Relaxed structures from a DFT study of La on Y's site in Y2O3 (Ia-3)

They can include metastable forms and reference structures, such as a clean host or a free molecule. Learned potentials proposed many of the starting structures, and made any amorphous part.

A periodic cell (LaO48Y31, charge +2), relaxed in DD-RSH-CAM:
80
Lattice="0 0 -10.6087 0 10.6087 0 10.6087 0 0" pbc="T T T"
Y 5.294 0.027 -10.601
Y 2.723 3.055 -10.601
Y 0.016 5.269 -10.59
Y 5.36 5.296 -10.603
Y 7.975 7.639 -10.586
Y 7.85 2.392 -10.515
Y 2.909 8.141 -10.377
La 0.21 0.214 -10.278
O 1.507 6.615 -9.554
O 3.792 1.37 -9.541
O 6.789 3.924 -9.521
O 9.145 9.254 -9.494
O 9.412 1.622 -9.165
O 1.053 3.768 -9.219
O 6.368 6.789 -9.212
O 4.38 9.115 -9.173
O 6.625 1.053 -9.117
O 3.953 4.271 -9.1
O 9.228 6.329 -9.135
O 1.532 9.378 -9.085
Y 5.278 2.657 -8.254
Y 10.6 7.892 -8.275
Y 2.316 5.272 -7.92
Y 7.614 5.308 -7.925
Y 3.065 10.592 -7.888
Y 8.248 10.606 -7.915
Y 10.588 2.704 -7.547
Y 5.333 7.917 -7.549
O 1.366 1.02 -6.875
O 9.222 4.279 -6.751
O 3.915 6.34 -6.761
O 6.678 9.55 -6.766
O 4.263 1.468 -6.665
O 6.355 3.805 -6.665
O 1.053 6.772 -6.668
O 9.565 9.116 -6.713
O 9.123 1.378 -6.333
O 1.483 3.917 -6.33
O 6.783 6.654 -6.343
O 3.826 9.211 -6.308
Y 7.936 8.288 -5.351
Y 2.676 2.325 -5.329
Y 7.96 2.996 -5.288
Y 0.013 5.309 -5.285
Y 5.308 5.287 -5.286
Y 2.645 7.595 -5.267
Y 5.306 10.596 -5.287
Y 10.589 10.601 -5.333
O 6.791 1.359 -4.249
O 3.834 3.903 -4.243
O 9.111 6.684 -4.244
O 1.459 9.209 -4.172
O 1.089 1.521 -3.998
O 9.121 9.524 -3.982
O 9.588 3.826 -3.915
O 4.256 6.77 -3.896
O 6.311 9.101 -3.907
O 3.938 1.043 -3.8
O 6.711 4.247 -3.8
O 1.366 6.366 -3.791
Y 10.463 7.965 -3.095
Y 5.34 2.654 -2.997
Y 2.315 0.095 -2.726
Y 3.022 5.302 -2.656
Y 7.568 10.512 -2.728
Y 8.321 5.275 -2.639
Y 0.136 2.724 -2.38
Y 5.29 7.922 -2.286
O 10.554 10.058 -1.856
O 9.646 0.586 -1.823
O 1.412 4.292 -1.486
O 6.732 6.355 -1.472
O 6.482 1.46 -1.389
O 4.324 3.814 -1.375
O 9.621 6.812 -1.37
O 3.686 9.473 -1.39
O 1.635 1.493 -1.129
O 9.166 3.777 -1.083
O 6.723 9.22 -1.055
O 3.881 6.636 -1.013

A periodic cell (LaO48Y31), relaxed in DD-RSH-CAM:
80
Lattice="0 0 -10.6087 0 10.6087 0 10.6087 0 0" pbc="T T T"
Y 7.944 7.595 -10.594
Y 2.685 8.27 -10.599
O 3.8 1.378 -9.564
O 6.77 3.926 -9.561
O 1.485 6.663 -9.557
O 9.057 9.185 -9.469
O 9.466 1.548 -9.188
O 1.043 3.799 -9.233
O 6.343 6.776 -9.219
O 4.28 9.118 -9.222
O 6.662 1.053 -9.124
O 3.916 4.256 -9.135
O 9.217 6.327 -9.124
O 1.424 9.466 -9.059
Y 5.289 2.651 -8.309
Y 10.592 7.923 -8.274
Y 2.3 5.29 -7.961
Y 7.596 5.298 -7.954
Y 8.269 0.012 -7.926
Y 3.014 10.591 -7.948
Y 10.592 2.663 -7.596
Y 5.311 7.951 -7.601
O 1.379 1.045 -6.812
O 9.215 4.263 -6.781
O 3.92 6.345 -6.796
O 6.681 9.559 -6.774
O 4.256 1.477 -6.693
O 6.345 3.816 -6.689
O 1.048 6.771 -6.686
O 9.555 9.123 -6.665
O 1.475 3.916 -6.355
O 9.119 1.389 -6.331
O 6.791 6.686 -6.347
O 3.831 9.216 -6.348
Y -0.001 0.001 -5.308
Y 5.304 -0.001 -5.305
Y 2.649 2.302 -5.321
Y 7.951 3.009 -5.299
Y 5.302 5.303 -5.308
Y 10.607 5.305 -5.307
Y 2.656 7.599 -5.315
Y 7.958 8.306 -5.295
O 6.776 1.392 -4.266
O 3.815 3.922 -4.266
O 9.129 6.691 -4.259
O 1.487 9.22 -4.285
O 1.053 1.487 -3.947
O 9.558 3.837 -3.929
O 4.262 6.792 -3.925
O 6.353 9.13 -3.919
O 3.925 1.05 -3.839
O 6.687 4.264 -3.82
O 1.392 6.345 -3.835
O 9.229 9.563 -3.802
Y 5.297 2.658 -3.013
Y 0.015 7.945 -3.017
Y 7.594 0.017 -2.666
Y 3.009 5.311 -2.659
Y 8.307 5.317 -2.652
Y 2.336 10.593 -2.689
Y 0.011 2.687 -2.342
Y 5.316 7.958 -2.305
O 9.184 1.142 -1.551
O 1.388 4.28 -1.49
O 6.691 6.353 -1.481
O 3.944 9.555 -1.488
O 6.324 1.489 -1.389
O 4.261 3.83 -1.395
O 9.561 6.81 -1.381
O 1.141 9.058 -1.427
O 1.548 1.423 -1.143
O 9.122 3.945 -1.055
O 3.836 6.683 -1.052
O 6.807 9.231 -1.051
La -0.001 -0.001 -0.002
Y 7.921 2.339 -0.016
Y 2.663 3.013 -0.016
Y -0.001 5.305 -0.003
Y 5.304 5.304 -0.004
Y 5.303 10.607 -0.001

A periodic cell (LaO48Y31, charge -1, net moment 1 μB), relaxed in DD-RSH-CAM:
80
Lattice="0 0 -10.6087 0 10.6087 0 10.6087 0 0" pbc="T T T"
Y 2.681 8.268 -10.592
O 3.785 1.386 -9.554
O 6.767 3.936 -9.563
O 1.49 6.652 -9.553
O 9.029 9.177 -9.397
O 9.447 1.546 -9.2
O 1.053 3.791 -9.229
O 6.341 6.791 -9.229
O 4.266 9.13 -9.213
O 6.646 1.062 -9.118
O 3.917 4.262 -9.135
O 9.226 6.332 -9.135
O 1.408 9.454 -9.068
Y 5.286 2.655 -8.307
Y 10.589 7.928 -8.267
Y 2.301 5.292 -7.96
Y 7.598 5.318 -7.972
Y 2.993 10.593 -7.954
Y 8.261 0.022 -7.927
Y 10.586 2.661 -7.615
Y 5.306 7.955 -7.608
O 1.378 1.06 -6.823
O 9.215 4.274 -6.788
O 3.916 6.346 -6.791
O 6.672 9.564 -6.77
O 4.255 1.48 -6.691
O 6.339 3.823 -6.691
O 1.045 6.774 -6.679
O 9.562 9.126 -6.67
O 1.473 3.924 -6.353
O 6.784 6.69 -6.356
O 9.123 1.401 -6.342
O 3.82 9.222 -6.34
Y 0 0.006 -5.323
Y 5.313 0.003 -5.294
Y 2.648 2.307 -5.322
Y 7.948 3.006 -5.301
Y 5.302 5.309 -5.306
Y 10.605 5.32 -5.295
Y 2.635 7.605 -5.296
Y 7.959 8.319 -5.303
O 6.784 1.385 -4.267
O 3.816 3.923 -4.268
O 9.115 6.705 -4.256
O 1.473 9.233 -4.283
O 1.055 1.497 -3.962
O 9.557 3.844 -3.936
O 4.251 6.791 -3.925
O 6.352 9.121 -3.91
O 9.215 9.608 -3.91
O 3.929 1.052 -3.841
O 6.683 4.258 -3.824
O 1.379 6.348 -3.824
Y 5.311 2.642 -3.01
Y 10.546 8.012 -2.961
Y 2.999 5.313 -2.66
Y 2.34 10.597 -2.686
Y 8.312 5.312 -2.65
Y 7.648 10.552 -2.602
Y 0.016 2.689 -2.347
Y 5.305 7.965 -2.296
O 9.17 1.218 -1.579
O 1.395 4.273 -1.485
O 6.698 6.359 -1.493
O 3.938 9.569 -1.489
O 6.325 1.48 -1.382
O 4.268 3.827 -1.393
O 9.601 6.705 -1.393
O 1.211 9.035 -1.438
O 1.539 1.415 -1.16
O 3.837 6.679 -1.051
O 9.119 3.945 -1.046
O 6.698 9.222 -1.007
Y 8.005 7.655 -0.063
La 10.52 10.527 -0.088
Y 5.285 0.007 0
Y 7.921 2.348 -0.018
Y 2.654 3 -0.022
Y 5.313 5.319 -0.003
Y 10.607 5.292 0.001

A periodic cell (LaO48Y31, charge -2), relaxed in DD-RSH-CAM:
80
Lattice="0 0 -10.6087 0 10.6087 0 10.6087 0 0" pbc="T T T"
Y 0.002 5.277 -10.604
Y 5.33 5.326 -10.607
Y 2.683 8.264 -10.59
O 6.77 3.934 -9.559
O 3.78 1.386 -9.544
O 1.502 6.638 -9.549
O 9.033 9.178 -9.366
O 9.427 1.558 -9.192
O 1.066 3.781 -9.225
O 6.302 6.771 -9.202
O 4.26 9.132 -9.204
O 6.638 1.062 -9.108
O 3.922 4.258 -9.13
O 9.239 6.331 -9.14
O 1.418 9.428 -9.053
Y 5.287 2.655 -8.303
Y 10.59 7.925 -8.264
Y 2.307 5.288 -7.956
Y 7.601 5.335 -7.986
Y 2.99 10.588 -7.952
Y 8.263 0.02 -7.927
Y 10.587 2.659 -7.62
Y 5.305 7.954 -7.603
O 1.385 1.067 -6.831
O 9.221 4.28 -6.796
O 3.915 6.342 -6.781
O 6.672 9.564 -6.767
O 4.258 1.48 -6.688
O 6.341 3.83 -6.696
O 1.051 6.771 -6.677
O 9.571 9.121 -6.674
O 9.131 1.408 -6.35
O 1.48 3.923 -6.353
O 6.784 6.69 -6.351
O 3.814 9.222 -6.331
Y 0.006 0.003 -5.335
Y 5.326 0.004 -5.28
Y 2.654 2.308 -5.323
Y 7.952 3.008 -5.305
Y 0.003 5.331 -5.284
Y 5.308 5.309 -5.302
Y 2.624 7.602 -5.276
Y 7.963 8.327 -5.299
O 6.77 1.409 -4.308
O 3.829 3.915 -4.269
O 9.117 6.712 -4.259
O 1.469 9.24 -4.281
O 1.061 1.503 -3.972
O 9.204 9.65 -3.976
O 9.563 3.845 -3.938
O 4.258 6.785 -3.921
O 6.351 9.118 -3.898
O 3.933 1.051 -3.84
O 6.689 4.259 -3.826
O 1.408 6.303 -3.84
Y 5.334 2.625 -3.009
Y 10.473 8.069 -2.906
Y 3.006 5.305 -2.658
Y 2.346 10.591 -2.686
Y 8.325 5.312 -2.647
Y 7.704 10.474 -2.543
Y 0.019 2.684 -2.347
Y 5.31 7.963 -2.285
O 9.177 1.245 -1.577
O 1.406 4.261 -1.478
O 6.711 6.352 -1.493
O 3.936 9.572 -1.49
O 6.33 1.47 -1.371
O 4.279 3.815 -1.389
O 9.649 6.635 -1.406
O 1.244 9.033 -1.433
O 1.557 1.419 -1.183
O 9.12 3.937 -1.039
O 3.843 6.672 -1.047
O 6.634 9.205 -0.961
Y 8.067 7.705 -0.137
La 10.51 10.511 -0.1
Y 5.276 0.007 0.001
Y 7.924 2.347 -0.02
Y 2.658 2.991 -0.023

A periodic cell (LaO48Y31, charge +1, net moment 1 μB), relaxed in HSE06:
80
Lattice="0 0 -10.6087 0 10.6087 0 10.6087 0 0" pbc="T T T"
Y 7.946 7.593 -10.593
Y 2.675 8.259 -10.6
O 3.833 1.381 -9.567
O 6.755 3.87 -9.553
O 1.494 6.657 -9.562
O 9.07 9.178 -9.466
O 1.017 3.768 -9.25
O 9.321 1.56 -9.195
O 6.344 6.76 -9.229
O 4.292 9.12 -9.244
O 3.901 4.277 -9.131
O 9.227 6.309 -9.122
O 1.416 9.475 -9.064
O 6.621 0.98 -8.956
Y 5.222 2.728 -8.265
Y 10.605 7.906 -8.276
Y 2.291 5.288 -7.954
Y 3.011 10.594 -7.953
Y 7.605 5.294 -7.95
Y 8.345 10.552 -7.85
Y 10.58 2.667 -7.596
Y 5.309 7.941 -7.615
O 1.365 1.04 -6.833
O 9.213 4.256 -6.784
O 3.924 6.336 -6.808
O 6.68 9.572 -6.803
O 4.253 1.488 -6.689
O 6.335 3.823 -6.676
O 1.051 6.774 -6.686
O 9.578 9.098 -6.644
O 1.47 3.911 -6.36
O 6.802 6.689 -6.35
O 3.83 9.22 -6.359
O 9.133 1.372 -6.307
Y 5.3 0 -5.304
Y 2.65 2.307 -5.325
Y 7.952 3.003 -5.291
Y 0.001 5.306 -5.311
Y 5.304 5.312 -5.303
Y 2.66 7.6 -5.317
Y 7.962 8.29 -5.282
Y 0.021 10.605 -5.289
O 6.782 1.383 -4.258
O 3.811 3.922 -4.272
O 9.125 6.691 -4.265
O 1.506 9.223 -4.28
O 1.064 1.491 -3.952
O 9.564 3.835 -3.937
O 4.268 6.801 -3.931
O 6.357 9.12 -3.931
O 3.933 1.044 -3.83
O 6.684 4.266 -3.809
O 1.389 6.337 -3.832
O 9.242 9.561 -3.785
Y 5.293 2.661 -3.013
Y 0.025 7.941 -3.012
Y 7.609 0.01 -2.675
Y 3.007 5.312 -2.667
Y 8.303 5.335 -2.674
Y 2.339 10.596 -2.693
Y 0.037 2.691 -2.37
Y 5.321 7.946 -2.319
O 9.203 1.158 -1.577
O 1.39 4.281 -1.501
O 6.687 6.348 -1.49
O 3.947 9.557 -1.507
O 4.264 3.82 -1.392
O 9.566 6.821 -1.379
O 1.129 9.06 -1.412
O 6.333 1.499 -1.348
O 1.558 1.413 -1.131
O 9.124 3.97 -1.073
O 3.832 6.679 -1.052
O 6.814 9.24 -1.044
Y 7.962 2.428 -0.124
Y 5.253 10.576 -0.071
Y 2.657 3.008 -0.027
Y 0.013 5.32 -0.011
Y 5.296 5.306 -0.018
La 10.602 10.604 -0.012

A periodic cell (LaO48Y31, charge +1, net moment 1 μB), relaxed in DD-RSH-CAM:
80
Lattice="0 0 -10.6087 0 10.6087 0 10.6087 0 0" pbc="T T T"
Y 7.944 7.593 -10.593
Y 2.671 8.254 -10.601
O 3.833 1.388 -9.558
O 6.747 3.85 -9.552
O 1.48 6.661 -9.564
O 9.078 9.169 -9.46
O 9.338 1.547 -9.188
O 1.024 3.781 -9.243
O 6.348 6.751 -9.229
O 4.289 9.133 -9.248
O 3.893 4.284 -9.134
O 9.22 6.311 -9.131
O 1.42 9.47 -9.07
O 6.583 0.974 -8.922
Y 5.193 2.749 -8.26
Y -0.001 7.901 -8.278
Y 2.284 5.297 -7.955
Y 7.602 5.289 -7.953
Y 3.013 10.589 -7.947
Y 8.366 10.548 -7.84
Y 10.576 2.668 -7.597
Y 5.311 7.944 -7.617
O 1.367 1.046 -6.827
O 9.21 4.252 -6.779
O 3.923 6.34 -6.799
O 6.688 9.569 -6.794
O 4.245 1.486 -6.689
O 6.331 3.833 -6.679
O 1.052 6.765 -6.686
O 9.582 9.105 -6.645
O 1.47 3.91 -6.362
O 6.795 6.691 -6.358
O 3.841 9.218 -6.362
O 9.145 1.373 -6.305
Y 5.305 0.001 -5.306
Y 2.649 2.305 -5.32
Y 7.952 3.005 -5.296
Y 0.003 5.302 -5.309
Y 5.307 5.314 -5.3
Y 2.661 7.6 -5.32
Y 7.962 8.29 -5.283
Y 0.025 10.606 -5.285
O 6.781 1.386 -4.252
O 3.822 3.919 -4.267
O 9.133 6.692 -4.265
O 1.502 9.218 -4.279
O 1.066 1.485 -3.949
O 9.561 3.838 -3.934
O 4.266 6.795 -3.929
O 6.361 9.126 -3.927
O 3.935 1.045 -3.833
O 6.691 4.26 -3.815
O 1.393 6.342 -3.841
O 9.237 9.557 -3.793
Y 5.296 2.659 -3.014
Y 0.024 7.941 -3.013
Y 7.607 0.008 -2.672
Y 3.009 5.31 -2.669
Y 8.308 5.338 -2.68
Y 2.333 10.596 -2.7
Y 0.04 2.694 -2.372
Y 5.323 7.941 -2.321
O 9.201 1.167 -1.58
O 1.391 4.281 -1.496
O 6.69 6.347 -1.486
O 3.941 9.553 -1.511
O 4.263 3.825 -1.395
O 9.56 6.81 -1.381
O 1.137 9.059 -1.419
O 6.349 1.497 -1.342
O 1.561 1.422 -1.137
O 9.125 3.962 -1.077
O 3.841 6.68 -1.056
O 6.796 9.24 -1.042
Y 7.99 2.43 -0.122
Y 5.223 10.581 -0.096
La 10.603 0.003 -0.014
Y 2.654 3.019 -0.033
Y 0.008 5.315 -0.009
Y 5.299 5.304 -0.021

A periodic cell (LaO48Y31, charge -1, atomic moments summing to 0.5 μB), relaxed in r2SCAN:
80
Lattice="0 0 -10.6087 0 10.6087 0 10.6087 0 0" pbc="T T T"
Y 7.953 7.622 -10.592
Y 2.688 8.266 -10.594
La 0.089 0.09 -10.526
Y 2.599 2.958 -10.547
O 3.902 1.391 -9.615
O 6.78 3.943 -9.569
O 1.498 6.669 -9.574
O 9.061 9.209 -9.459
O 9.402 1.591 -9.182
O 0.999 3.904 -9.225
O 6.334 6.798 -9.227
O 4.288 9.13 -9.236
O 6.667 1.041 -9.116
O 3.914 4.262 -9.108
O 9.216 6.339 -9.121
O 1.432 9.403 -9.024
Y 5.305 2.652 -8.314
Y 10.588 7.926 -8.261
Y 2.957 0.068 -8.016
Y 2.301 5.307 -7.963
Y 7.615 5.301 -7.955
Y 8.265 0.021 -7.926
Y 0.068 2.599 -7.658
Y 5.296 7.973 -7.611
O 9.24 4.266 -6.807
O 3.93 6.353 -6.802
O 6.674 9.566 -6.786
O 1.39 1 -6.712
O 4.26 1.507 -6.7
O 6.352 3.813 -6.685
O 1.046 6.782 -6.673
O 9.557 9.108 -6.647
O 1.505 3.915 -6.354
O 9.129 1.379 -6.326
O 6.801 6.686 -6.343
O 3.809 9.241 -6.348
Y 5.295 0.005 -5.323
Y 2.651 2.302 -5.309
Y 7.972 3.005 -5.319
Y 0.004 5.293 -5.32
Y 5.304 5.305 -5.311
Y 2.659 7.616 -5.315
Y 7.958 8.301 -5.292
Y 10.606 10.607 -5.288
O 6.797 1.389 -4.281
O 3.813 3.931 -4.263
O 9.126 6.685 -4.269
O 1.493 9.217 -4.277
O 1.041 1.499 -3.947
O 9.566 3.83 -3.94
O 4.272 6.803 -3.93
O 6.347 9.128 -3.931
O 3.942 1.047 -3.834
O 6.685 4.273 -3.814
O 1.388 6.335 -3.818
O 9.233 9.557 -3.78
Y 5.3 2.661 -3
Y 0.022 7.953 -2.994
Y 7.621 0.024 -2.662
Y 8.3 5.323 -2.657
Y 2.354 10.589 -2.69
Y 3.004 5.297 -2.643
Y 0.021 2.69 -2.35
Y 5.323 7.959 -2.315
O 9.207 1.157 -1.554
O 1.378 4.29 -1.486
O 6.684 6.347 -1.489
O 3.968 9.558 -1.507
O 6.338 1.495 -1.398
O 4.265 3.809 -1.375
O 9.556 6.836 -1.381
O 1.155 9.061 -1.408
O 1.592 1.433 -1.212
O 9.108 3.968 -1.057
O 6.835 9.235 -1.059
O 3.829 6.676 -1.049
Y 7.924 2.354 -0.026
Y 5.292 5.296 -0.002
Y 10.606 5.328 -0.009
Y 5.327 10.607 -0.009
